Relaxed structures: SrCaSn2O6

In SrCaSn2O6, one Ca atom in 4 was replaced by Na or Sb. All runs used one cell of 40 atoms, in which the atoms and the lattice relaxed.

Na substituting for Ca in SrCaSn2O6 (Pmn21), 1 in 4, spin-polarized, relaxed in r2SCAN:
40
Lattice="0 -5.7029 -5.6296 0 5.7085 -5.6354 8.0034 -0.0028 5.6325" pbc="T T T"
O 0 -1.627 -8.817
Sn 2 -1.4 -8.401
Na 0 1.623 -8.369
O 1.648 0.246 -7.238
O 1.667 -2.67 -6.809
O 1.777 3.111 -6.73
O 4.008 1.589 -5.991
Sn 1.986 -4.29 -5.572
Sr 0 -1.25 -5.618
Sn 1.985 1.416 -5.596
Sn 6.017 1.416 -5.575
Sr 0 4.45 -5.638
Ca 4.018 -1.708 -5.522
O 0 -4.397 -5.106
O 0 1.327 -5.038
O 2.383 -0.252 -4.439
O 5.617 -0.259 -4.445
O 2.401 -2.998 -4.026
O 5.675 -3.042 -3.977
O 2.329 2.664 -3.98
O 5.602 2.708 -4.029
O 0 -1.569 -3.164
Sr 4.005 -4.458 -2.804
Sn 2.001 -1.434 -2.768
Sn 6.003 -1.403 -2.768
Sr 3.998 1.248 -2.807
Sn 6.003 4.272 -2.77
Ca 0 1.693 -2.686
O 4.007 -1.309 -2.245
O 3.996 4.397 -2.248
O 6.355 0.243 -1.606
O 1.633 0.266 -1.64
O 6.336 -2.673 -1.177
O 6.227 3.108 -1.098
O 3.995 1.586 -0.359
Sn 6.018 1.413 0.037
Ca 3.986 -1.71 0.111
O 2.386 -0.262 1.187
O 5.621 -0.255 1.194
O 6.371 0.263 3.992

Na substituting for Ca in SrCaSn2O6 (Pmn21), 1 in 4, spin-polarized, relaxed in PBEsol:
40
Lattice="0 -5.7092 -5.6168 0 5.7152 -5.6229 8.0013 -0.003 5.6199" pbc="T T T"
O 0 -1.644 -8.829
Sn 2.001 -1.402 -8.38
Na 0 1.625 -8.356
O 1.627 0.262 -7.237
O 1.631 -2.662 -6.781
O 1.768 3.141 -6.685
O 4.008 1.614 -6.009
Sn 1.985 -4.294 -5.561
Sr 0 -1.223 -5.611
Sn 1.984 1.418 -5.582
Sn 6.016 1.419 -5.564
Sr 0 4.483 -5.634
Ca 4.025 -1.727 -5.5
O 0 -4.43 -5.07
O 0 1.306 -4.996
O 2.402 -0.268 -4.447
O 5.596 -0.268 -4.447
O 5.651 -3.059 -3.951
O 2.435 -3.012 -4.006
O 2.351 2.654 -3.954
O 5.566 2.701 -4.009
O 0 -1.61 -3.185
Sr 4.008 -4.491 -2.807
Sn 2 -1.439 -2.761
Sn 6.001 -1.405 -2.76
Sr 3.994 1.221 -2.81
Sn 6.001 4.273 -2.764
Ca 0 1.717 -2.669
O 4.008 -1.29 -2.208
O 3.994 4.422 -2.211
O 1.612 0.28 -1.656
O 6.375 0.259 -1.617
O 6.37 -2.665 -1.162
O 6.234 3.138 -1.065
O 3.993 1.611 -0.389
Sn 6.017 1.415 0.038
Ca 3.977 -1.73 0.12
O 2.406 -0.271 1.173
O 5.599 -0.271 1.173
O 6.389 0.277 3.964

Sb substituting for Ca in SrCaSn2O6 (Pmn21), 1 in 4, relaxed in r2SCAN:
40
Lattice="0 -5.7472 -5.6781 0 5.7829 -5.7146 8.0211 -0.0179 5.6963" pbc="T T T"
O 0 -1.637 -8.92
Sn 2.01 -1.391 -8.499
Sb 0 1.899 -8.212
O 1.571 0.268 -7.28
O 1.439 2.944 -7.003
O 1.708 -2.682 -6.911
O 3.966 1.674 -6.113
Sr 0 -1.318 -5.703
Sn 5.989 1.457 -5.665
Sr 0 4.616 -5.659
Sn 2.032 -4.308 -5.647
Sn 1.987 1.415 -5.585
Ca 3.97 -1.716 -5.539
O 0 -4.356 -5.345
O 0 1.257 -4.978
O 2.442 -0.251 -4.481
O 5.634 -0.233 -4.499
O 2.406 -3.014 -4.058
O 5.621 -3 -4.082
O 2.4 2.765 -4.101
O 5.615 2.752 -4.076
O 0 -1.698 -3.235
Sr 4.007 -4.473 -2.82
Sn 2.041 -1.396 -2.818
Sn 6.011 -1.409 -2.803
Sr 4.015 1.292 -2.839
Sn 5.98 4.369 -2.837
Ca 0 1.755 -2.601
O 4.003 -1.311 -2.192
O 4.018 4.454 -2.21
O 1.631 0.238 -1.659
O 6.45 0.25 -1.584
O 6.583 2.926 -1.307
O 6.313 -2.699 -1.214
O 4.055 1.656 -0.417
Sn 6.034 1.397 0.112
Ca 4.051 -1.733 0.157
O 2.388 -0.251 1.198
O 5.579 -0.269 1.215
O 6.39 0.221 4.038

Sb substituting for Ca in SrCaSn2O6 (Pmn21), 1 in 4, relaxed in PBEsol:
40
Lattice="0 -5.7611 -5.6615 0 5.7798 -5.6806 8.0143 -0.0094 5.6711" pbc="T T T"
O 0 -1.664 -8.921
Sn 2.009 -1.412 -8.465
Sb 0 1.881 -8.226
O 1.561 0.278 -7.281
O 1.658 -2.683 -6.86
O 1.444 2.967 -6.946
O 3.971 1.692 -6.106
Sr 0 -1.279 -5.685
Sn 2.025 -4.325 -5.625
Sn 1.988 1.418 -5.569
Sn 5.989 1.445 -5.635
Sr 0 4.614 -5.65
Ca 3.965 -1.742 -5.508
O 0 -4.417 -5.206
O 0 1.244 -4.945
O 2.448 -0.275 -4.483
O 5.601 -0.265 -4.5
O 2.424 2.74 -4.053
O 2.404 -3.049 -4.013
O 5.59 -3.031 -4.044
O 5.611 2.722 -4.023
O 0 -1.699 -3.251
Sr 3.998 -4.514 -2.822
Sn 2.038 -1.4 -2.798
Sn 6.005 -1.422 -2.793
Sr 4.017 1.256 -2.832
Sn 5.976 4.37 -2.807
Ca 0 1.769 -2.614
O 4.003 -1.289 -2.155
O 4.012 4.482 -2.164
O 1.6 0.261 -1.665
O 6.453 0.268 -1.61
O 6.57 2.958 -1.275
O 6.357 -2.693 -1.189
O 4.043 1.683 -0.435
Sn 6.026 1.408 0.103
Ca 4.049 -1.752 0.163
O 2.413 -0.274 1.171
O 5.566 -0.284 1.188
O 6.415 0.252 4.006
